Relaxed structures: VCo3

The outermost plane of Co on both faces of a (0001) film of VCo3 was replaced by Fe, Ni or Ru. The film has 28 atoms in its cell. They relaxed, at the in-plane lattice that an earlier step gave it.

A (0001) film of VCo3, about 14 Å thick, spin-polarized, relaxed in PBEsol (doubtful):
28
Lattice="4.9169 0 0 -2.4585 4.2582 0 0 0 24.9336" pbc="T T F"
Co 0 1.425 6.509
Co -1.224 3.546 6.509
Co 1.224 3.546 6.509
V 2.458 1.419 6.608
Co 1.211 0.699 8.462
Co 3.706 0.699 8.462
V 0 2.839 8.523
Co 2.458 2.86 8.462
V 2.458 1.419 10.447
Co 0 1.384 10.481
Co -1.26 3.566 10.481
Co 1.26 3.566 10.481
Co 1.229 0.71 12.467
Co 3.688 0.71 12.467
V 0 2.839 12.467
Co 2.458 2.839 12.467
V 0 0 14.487
Co 2.458 0.035 14.453
Co 1.26 2.112 14.453
Co 3.657 2.112 14.453
V 0 2.839 16.411
Co 1.248 0.72 16.471
Co 3.669 0.72 16.471
Co 2.458 2.818 16.471
V 0 0 18.325
Co -1.224 2.132 18.425
Co 1.224 2.132 18.425
Co 0 4.253 18.425

A (0001) film of VCo3, about 14 Å thick, with Fe for the outermost Co, spin-polarized, relaxed in PBEsol (doubtful):
28
Lattice="4.9169 0 0 -2.4585 4.2582 0 0 0 24.9153" pbc="T T F"
Fe 0 1.426 6.445
Fe -1.224 3.545 6.445
Fe 1.224 3.545 6.445
V 2.458 1.419 6.522
Co 1.208 0.697 8.453
Co 3.709 0.697 8.453
Co 2.458 2.863 8.453
V 0 2.839 8.57
V 2.458 1.419 10.416
Co 0 1.382 10.478
Co -1.262 3.567 10.478
Co 1.262 3.567 10.478
Co 1.229 0.71 12.458
Co 3.688 0.71 12.458
V 0 2.839 12.458
Co 2.458 2.839 12.458
Co 2.458 0.038 14.438
Co 1.262 2.11 14.438
Co 3.655 2.11 14.438
V 0 0 14.499
V 0 2.839 16.345
Co 1.251 0.722 16.463
Co 3.666 0.722 16.463
Co 2.458 2.814 16.463
V 0 0 18.393
Fe -1.224 2.132 18.471
Fe 1.224 2.132 18.471
Fe 0 4.252 18.471

A (0001) film of VCo3, about 14 Å thick, with Ni for the outermost Co, relaxed in PBEsol:
28
Lattice="4.9169 0 0 -2.4585 4.2582 0 0 0 24.9153" pbc="T T F"
Ni 0 1.446 6.491
Ni -1.206 3.535 6.491
Ni 1.206 3.535 6.491
V 2.458 1.419 6.664
Co 1.2 0.693 8.483
Co 3.717 0.693 8.483
V 0 2.839 8.509
Co 2.458 2.873 8.483
V 2.458 1.419 10.419
Co 0 1.386 10.48
Co -1.258 3.565 10.48
Co 1.258 3.565 10.48
Co 1.229 0.71 12.458
Co 3.688 0.71 12.458
V 0 2.839 12.458
Co 2.458 2.839 12.458
Co 2.458 0.033 14.435
Co 1.258 2.113 14.435
Co 3.659 2.113 14.435
V 0 0 14.496
Co 1.258 0.727 16.432
Co 3.658 0.727 16.432
V 0 2.839 16.407
Co 2.458 2.805 16.432
V 0 0 18.252
Ni -1.206 2.143 18.424
Ni 1.206 2.143 18.424
Ni 0 4.231 18.424

A (0001) film of VCo3, about 14 Å thick, with Ru for the outermost Co, relaxed in PBEsol:
28
Lattice="4.9169 0 0 -2.4585 4.2582 0 0 0 24.9153" pbc="T T F"
Ru 0 1.418 6.334
Ru -1.23 3.549 6.334
Ru 1.23 3.549 6.334
V 2.458 1.419 6.583
Co 1.208 0.698 8.46
Co 3.709 0.698 8.46
V 0 2.839 8.548
Co 2.458 2.863 8.46
V 2.458 1.419 10.435
Co 0 1.384 10.468
Co -1.26 3.566 10.468
Co 1.26 3.566 10.468
Co 1.229 0.71 12.458
Co 3.688 0.71 12.458
V 0 2.839 12.458
Co 2.458 2.839 12.458
Co 2.458 0.036 14.447
Co 1.26 2.111 14.447
Co 3.657 2.111 14.447
V 0 0 14.48
V 0 2.839 16.368
Co 1.25 0.722 16.455
Co 3.667 0.722 16.455
Co 2.458 2.814 16.455
V 0 0 18.333
Ru 2.458 0.001 18.582
Ru 1.23 2.128 18.582
Ru 3.687 2.128 18.582
